Relaxed structures: Sr2Au2Bi

The crystal structure of Sr2Au2Bi was changed from Cmmm to Immm or P4/mbm. The composition was held, and the atoms and the lattice relaxed within each structure's symmetry.

Sr2Au2Bi (Cmmm), relaxed in PBEsol:
{"group": "Cmmm", "cell": {"a": 4.7, "b": 15.241, "c": 3.827}, "sites": [["Au", "4j", 0, 0.2987, 0.5], ["Bi", "2c", 0, 0.5, 0.5], ["Sr", "4i", 0, 0.128, 0]]}

Sr2Au2Bi (Cmmm), relaxed in r2SCAN+SOC:
{"group": "Cmmm", "cell": {"a": 4.712, "b": 15.407, "c": 3.926}, "sites": [["Au", "4j", 0, 0.2974, 0.5], ["Bi", "2c", 0, 0.5, 0.5], ["Sr", "4i", 0, 0.1287, 0]]}

Sr2Au2Bi (Cmmm), relaxed in HSE06:
{"group": "Cmmm", "cell": {"a": 4.769, "b": 15.443, "c": 3.895}, "sites": [["Au", "4j", 0, 0.298, 0.5], ["Bi", "2c", 0, 0.5, 0.5], ["Sr", "4i", 0, 0.1272, 0]]}

Sr2Au2Bi (Cmmm), relaxed in HSEsol:
{"group": "Cmmm", "cell": {"a": 4.715, "b": 15.221, "c": 3.834}, "sites": [["Au", "4j", 0, 0.2983, 0.5], ["Bi", "2c", 0, 0.5, 0.5], ["Sr", "4i", 0, 0.1271, 0]]}

Sr2Au2Bi (Immm), relaxed in PBEsol:
{"group": "Immm", "cell": {"a": 4.689, "b": 6.72, "c": 8.764}, "sites": [["Au", "4g", 0, 0.2966, 0], ["Bi", "2b", 0, 0.5, 0.5], ["Sr", "4i", 0, 0, 0.291]]}

Sr2Au2Bi (Immm), relaxed in r2SCAN+SOC:
{"group": "Immm", "cell": {"a": 4.742, "b": 6.848, "c": 8.786}, "sites": [["Au", "4g", 0, 0.3002, 0], ["Bi", "2b", 0, 0.5, 0.5], ["Sr", "4i", 0, 0, 0.2887]]}

Sr2Au2Bi (Immm), relaxed in HSE06:
{"group": "Immm", "cell": {"a": 4.774, "b": 6.848, "c": 8.845}, "sites": [["Au", "4g", 0, 0.2976, 0], ["Bi", "2b", 0, 0.5, 0.5], ["Sr", "4i", 0, 0, 0.2895]]}

Sr2Au2Bi (Immm), relaxed in HSEsol:
{"group": "Immm", "cell": {"a": 4.702, "b": 6.733, "c": 8.763}, "sites": [["Au", "4g", 0, 0.2965, 0], ["Bi", "2b", 0, 0.5, 0.5], ["Sr", "4i", 0, 0, 0.2907]]}

Sr2Au2Bi (P4/mbm), relaxed in PBEsol:
{"group": "P4/mbm", "cell": {"a": 8.079, "c": 4.225}, "sites": [["Au", "4h", 0.1202, 0.3798, 0.5], ["Bi", "2b", 0, 0, 0.5], ["Sr", "4g", 0.1784, 0.6784, 0]]}

Sr2Au2Bi (P4/mbm), relaxed in r2SCAN+SOC:
{"group": "P4/mbm", "cell": {"a": 8.272, "c": 4.187}, "sites": [["Au", "4h", 0.1174, 0.3826, 0.5], ["Bi", "2b", 0, 0, 0.5], ["Sr", "4g", 0.1794, 0.6794, 0]]}

Sr2Au2Bi (P4/mbm), relaxed in HSE06:
{"group": "P4/mbm", "cell": {"a": 8.207, "c": 4.303}, "sites": [["Au", "4h", 0.119, 0.381, 0.5], ["Bi", "2b", 0, 0, 0.5], ["Sr", "4g", 0.18, 0.68, 0]]}

Sr2Au2Bi (P4/mbm), relaxed in HSEsol:
{"group": "P4/mbm", "cell": {"a": 8.082, "c": 4.252}, "sites": [["Au", "4h", 0.1195, 0.3805, 0.5], ["Bi", "2b", 0, 0, 0.5], ["Sr", "4g", 0.1796, 0.6796, 0]]}
